Trigonal Ni9Hf4Ti5 from first principles

Ni9Hf4Ti5 was built from NiTi (P31m) by replacing 44.4% of the Ti by Hf in an ordered pattern.

How was it computed?
VASP relaxed the cell in r2SCAN, with PBE PAW potentials (Ti_sv, Ni, Hf_pv), a 450 eV cutoff, Gaussian smearing of 0.1 eV. That geometry also served for OFR2 (VASP). A copy was also relaxed with PBEsol (VASP) and the machine-learned potential MACE-MPA-0.

Computing times, on virtual CPUs of a shared Intel Xeon server
Method | k-points | One run
r2SCAN (VASP) | 5×5×6 | not given
r2SCAN (GPAW) | 5×5×6 | 27 min on 8 CPUs
PBEsol (VASP) | 5×5×6 | not given
OFR2 (VASP) | 5×5×6 | not given
SCAN (VASP) | 5×5×6 | not given
MACE-MPA-0 | n/a | under 1 s on 1 CPU
One run is the wall time to compute the 18-atom cell from scratch, at fixed geometry with those k-points, plus any analysis of its bands, orbitals and charges, which differs between methods.

r2SCAN tends to overstate a metal's moments. OFR2 is an orbital-free form of r2SCAN, made for metals, which takes the density's Laplacian in place of the kinetic energy density. The density of states is a broadened average over interpolated bands, and can be 20% or more from the value at the Fermi level itself. The spins were started parallel, and another order may lie lower.

Where are the atoms?
Trigonal, P31m (No. 157), with a = 7.307 Å, c = 5.627 Å
Hf 1a (0, 0, 0.987), 3c (0, 0.3526, 0.595)
Ti 2b (1/3, 2/3, 0.931), 3c (0, 0.6807, 0.283)
Ni 1a (0, 0, 0.532), 2b (1/3, 2/3, 0.351), 3c (0, 0.6782, 0.816), 3c (0, 0.3667, 0.086)

What is known of its stability?
At 0 K, MACE-MPA-0 finds no imaginary vibration in a supercell of 36 atoms. Its r2SCAN energy of mixing from NiTi and NiHf in the P31m structure is −4 meV/atom.

What does the calculation predict?
Property | r2SCAN | PBEsol | MACE-MPA-0 | OFR2
Formation energy (eV/atom) | −0.399 | −0.406 | −0.393 | n/a
Spin moment per atom (μB) | 0.12 | 0.05 | n/a | 0.12
Volume per atom (Å³) | 14.45 | 14.16 | 14.80 | n/a
Bulk modulus (GPa) | n/a | n/a | 133 | n/a
Density of states within 0.4 eV of E_F (states/eV per atom) | 0.76 | 1.04 | n/a | 0.85

It has no band gap in r2SCAN, and the states at the Fermi level are mainly Ni d and Ti d.